Relaxed structures: In3Al3P2As4

In In3Al3P2As4, every P atom was replaced by N or Sb. Each began in the structure of In3Al3P2As4, and the atoms and the lattice relaxed within its symmetry.

In3Al3P2As4 (P3m1), relaxed in rMS-RPBEl (VASP):
{"group": "P3m1", "cell": {"a": 4.138, "c": 20.401}, "sites": [["Al", "1b", "1/3", "2/3", 0.3003], ["Al", "1c", "2/3", "1/3", 0.4517], ["Al", "1c", "2/3", "1/3", 0.9618], ["As", "1a", 0, 0, 0.9997], ["As", "1b", "1/3", "2/3", 0.1794], ["As", "1b", "1/3", "2/3", 0.6621], ["As", "1c", "2/3", "1/3", 0.8409], ["In", "1a", 0, 0, 0.13], ["In", "1a", 0, 0, 0.6125], ["In", "1b", "1/3", "2/3", 0.7915], ["P", "1a", 0, 0, 0.4857], ["P", "1c", "2/3", "1/3", 0.3344]]}

In3Al3P2As4 (P3m1), relaxed in B1WC (VASP):
{"group": "P3m1", "cell": {"a": 4.083, "c": 20.096}, "sites": [["Al", "1b", "1/3", "2/3", 0.3005], ["Al", "1c", "2/3", "1/3", 0.4521], ["Al", "1c", "2/3", "1/3", 0.9619], ["As", "1a", 0, 0, 0.9997], ["As", "1b", "1/3", "2/3", 0.1794], ["As", "1b", "1/3", "2/3", 0.662], ["As", "1c", "2/3", "1/3", 0.8408], ["In", "1a", 0, 0, 0.1299], ["In", "1a", 0, 0, 0.6123], ["In", "1b", "1/3", "2/3", 0.7912], ["P", "1a", 0, 0, 0.4859], ["P", "1c", "2/3", "1/3", 0.3343]]}

In3Al3N2As4 (P3m1), unstable to distortion according to a learned potential, relaxed in rMS-RPBEl (VASP):
{"group": "P3m1", "cell": {"a": 3.886, "c": 19.603}, "sites": [["Al", "1b", "1/3", "2/3", 0.3291], ["Al", "1c", "2/3", "1/3", 0.4461], ["Al", "1c", "2/3", "1/3", 0.9629], ["As", "1a", 0, 0, 0.0086], ["As", "1b", "1/3", "2/3", 0.2034], ["As", "1b", "1/3", "2/3", 0.6436], ["As", "1c", "2/3", "1/3", 0.8376], ["In", "1a", 0, 0, 0.1427], ["In", "1a", 0, 0, 0.58], ["In", "1b", "1/3", "2/3", 0.776], ["N", "1a", 0, 0, 0.4689], ["N", "1c", "2/3", "1/3", 0.351]]}

In3Al3N2As4 (P3m1), unstable to distortion according to a learned potential, relaxed in HSE06 (our DFT code):
{"group": "P3m1", "cell": {"a": 3.863, "c": 19.427}, "sites": [["Al", "1b", "1/3", "2/3", 0.3279], ["Al", "1c", "2/3", "1/3", 0.4459], ["Al", "1c", "2/3", "1/3", 0.9627], ["As", "1a", 0, 0, 0.0085], ["As", "1b", "1/3", "2/3", 0.2031], ["As", "1b", "1/3", "2/3", 0.6434], ["As", "1c", "2/3", "1/3", 0.8374], ["In", "1a", 0, 0, 0.1428], ["In", "1a", 0, 0, 0.5811], ["In", "1b", "1/3", "2/3", 0.7762], ["N", "1a", 0, 0, 0.47], ["N", "1c", "2/3", "1/3", 0.351]]}

In3Al3Sb2As4 (P3m1), relaxed in rMS-RPBEl (VASP):
{"group": "P3m1", "cell": {"a": 4.319, "c": 21.119}, "sites": [["Al", "1b", "1/3", "2/3", 0.2812], ["Al", "1c", "2/3", "1/3", 0.4532], ["Al", "1c", "2/3", "1/3", 0.9609], ["As", "1a", 0, 0, 0.9943], ["As", "1b", "1/3", "2/3", 0.1641], ["As", "1b", "1/3", "2/3", 0.6753], ["As", "1c", "2/3", "1/3", 0.8439], ["In", "1a", 0, 0, 0.1207], ["In", "1a", 0, 0, 0.6321], ["In", "1b", "1/3", "2/3", 0.801], ["Sb", "1a", 0, 0, 0.4975], ["Sb", "1c", "2/3", "1/3", 0.3258]]}

In3Al3Sb2As4 (P3m1), relaxed in B1WC (VASP):
{"group": "P3m1", "cell": {"a": 4.252, "c": 20.81}, "sites": [["Al", "1b", "1/3", "2/3", 0.281], ["Al", "1c", "2/3", "1/3", 0.4532], ["Al", "1c", "2/3", "1/3", 0.9611], ["As", "1a", 0, 0, 0.9943], ["As", "1b", "1/3", "2/3", 0.1638], ["As", "1b", "1/3", "2/3", 0.6754], ["As", "1c", "2/3", "1/3", 0.8438], ["In", "1a", 0, 0, 0.1207], ["In", "1a", 0, 0, 0.6323], ["In", "1b", "1/3", "2/3", 0.801], ["Sb", "1a", 0, 0, 0.4977], ["Sb", "1c", "2/3", "1/3", 0.3258]]}
